Relaxed structures: SiO2

Films of SiO2 with (001) faces were cut to different thicknesses. Each has the bulk's composition, and bare surfaces. The in-plane lattice was held at the bulk's, and all atoms relaxed.

The (001) surface of SiO2 (P41212), 5.3 Å film, relaxed in r2SCAN (VASP):
9
Lattice="4.9905 0 0 0 4.9905 0 0 0 17.6455" pbc="T T F"
O 3.833 4.242 6.727
Si 4.116 0.572 7.415
O 0.569 1.242 7.605
O 3.095 1.427 8.296
Si 1.584 1.584 8.823
O 1.427 3.095 9.349
O 1.242 0.569 10.041
Si 0.572 4.116 10.231
O 4.242 3.833 10.918

The (001) surface of SiO2 (P41212), 7.1 Å film, relaxed in r2SCAN (VASP):
12
Lattice="4.9905 0 0 0 4.9905 0 0 0 19.4232" pbc="T T F"
O 3.627 4.328 6.724
Si 4.001 0.62 7.437
O 0.482 1.218 7.636
O 3.017 1.526 8.326
Si 1.485 1.638 8.831
O 1.23 3.146 9.328
O 1.266 0.65 10.095
Si 1.011 4.133 10.592
O 4.469 4.022 11.097
O 2.013 3.714 11.788
Si 3.485 3.115 11.986
O 3.858 1.833 12.699

The (001) surface of SiO2 (P41212), 8.9 Å film, relaxed in r2SCAN (VASP):
15
Lattice="4.9905 0 0 0 4.9905 0 0 0 21.2008" pbc="T T F"
O 3.633 4.219 6.743
Si 3.965 0.521 7.456
O 0.426 1.173 7.644
O 2.959 1.384 8.36
Si 1.431 1.559 8.85
O 1.235 3.074 9.35
O 1.134 0.585 10.112
Si 0.943 4.047 10.6
O 4.406 3.856 11.089
O 1.916 3.755 11.851
Si 3.432 3.56 12.351
O 3.607 2.031 12.841
O 3.818 4.564 13.557
Si 4.47 1.025 13.745
O 0.772 1.358 14.458
